Magnetic moments of TbVGe (Pnma)

The starting structure is that of GdRuGe (Pnma), with Gd replaced by Tb, and Ru replaced by V.

Method
VASP relaxed the atoms and the lattice in PBE, with PBE PAW potentials (V_pv, Ge_d, Tb_3), a 520 eV cutoff, Gaussian smearing of 0.1 eV and 4×7×3 k-points along the computed cell's own vectors. The spins are collinear and spin–orbit coupling is left out, so no moment has an orbital part. An atom's moment is the part within a sphere round it, so the atoms' moments needn't add up to the cell's. In a test, such moments on V to Ni lay typically 0.2 to 0.4 μB from measured ordered moments. In a test, a search of spin orders like the one below ended with antiparallel spins for three in four known antiferromagnets, and with parallel ones for seven in eight ferromagnets.

Computing times, on virtual CPUs of a shared Intel Xeon server
Method | k-points | Work | Runs | Total CPU time
PBE (VASP) | 4×7×3 | 1 cell of 12 atoms, relaxed | 11 | 30 h
A total includes any relaxation, mostly from another method's geometry, and further runs for band edges, spin states, other properties or references, whose cells and meshes can differ.

The atoms moved far, or the cell changed much in shape, as it relaxed. So its bonds may not be those of the starting structure. The 4f electrons of Tb are frozen in the core, as in Tb³⁺, so no computed moment includes theirs. By Hund's rules the free ion has 9 μB, from spin and orbit together, and a crystal's field can lower that. The PBE formation energy is against the pure elements, each relaxed by the same method, and has no fitted corrections. In a test on known compounds, such values lay typically 0.05 eV per atom from measured enthalpies, and over 0.18 in one case of ten. It doesn't show whether the crystal is stable against other compounds.

Structure
The crystal is orthorhombic (Pnma). Its 12-atom cell in fractional coordinates:
a, b, c = 7.192, 3.89, 8.582 Å; α, β, γ = 90°, 90°, 90°
V 0.1138 0.75 0.0469
V 0.8862 0.25 0.9531
V 0.6138 0.75 0.4531
V 0.3862 0.25 0.5469
Ge 0.7437 0.25 0.6323
Ge 0.2563 0.75 0.3677
Ge 0.2437 0.25 0.8677
Ge 0.7563 0.75 0.1323
Tb 0.4496 0.25 0.1704
Tb 0.5504 0.75 0.8296
Tb 0.9496 0.25 0.3296
Tb 0.0504 0.75 0.6704

Spin moments in μB, without the 4f electrons of Tb, in the same order of atoms:
PBE: 1.39 −1.39 1.39 −1.39 −0.01 0.01 −0.01 0.01 0.08 −0.08 0.08 −0.08

Results
Property | Method and value
Net spin moment of the 12-atom cell, without the 4f electrons of Tb | PBE gives 0.00 μB
Formation energy | PBE gives −0.480 eV/atom
Volume | PBE gives 20.01 Å³ per atom

In PBE the state given has antiparallel spins that cancel, and no gap or one of under 0.1 eV. Its spins started with sizes of 2.5 μB on V. The crystal was first relaxed from a start with parallel spins, and two other patterns of signs were then tried at that geometry. The lower lay 36 meV per atom of V below the first state, so it was relaxed in its turn and is the one given. The first had parallel spins, with a net moment of 3.71 μB for this cell. An order that wasn't tried may lie lower. The relaxation kept the symmetry of the atoms and their starting spins. Any distortions of under 0.02 Å were then averaged out.